Relaxed structures: SiO2

One point defect at a time was put into SiO2: O vacancy; Si vacancy; H interstitial. The perfect cell has 24 atoms. Its lattice was held, and the atoms relaxed.

A neutral H interstitial in SiO2 (P41212), 24-atom cell, spin-polarized, relaxed in PBEsol (GPAW):
25
Lattice="-5.0141 5.0141 0 -5.0141 -5.0141 0 5.0141 0 6.9759" pbc="T T T"
Si -3.485 1.516 0.016
O -3.694 -1.941 0.471
O -3.69 3.066 0.466
O -3.834 -4.463 1.239
O -3.797 0.564 1.3
Si -4.022 4.027 1.739
Si -4.015 -0.987 1.752
O -5.566 -1.189 2.212
O -0.558 -1.184 2.205
O -3.06 -1.304 3.034
O -3.06 3.694 3.012
Si -1.508 -1.508 3.488
H 1.209 1.209 3.488
Si -1.513 3.501 3.488
O -1.304 -3.06 3.942
O -1.32 1.954 3.964
O -1.184 -0.558 4.771
O -1.189 4.462 4.764
Si -0.987 -4.015 5.224
Si -0.988 0.992 5.237
O -4.45 1.217 5.676
O 0.551 1.18 5.737
O -1.948 1.324 6.51
O 3.073 1.32 6.505
Si 1.516 -3.485 6.96
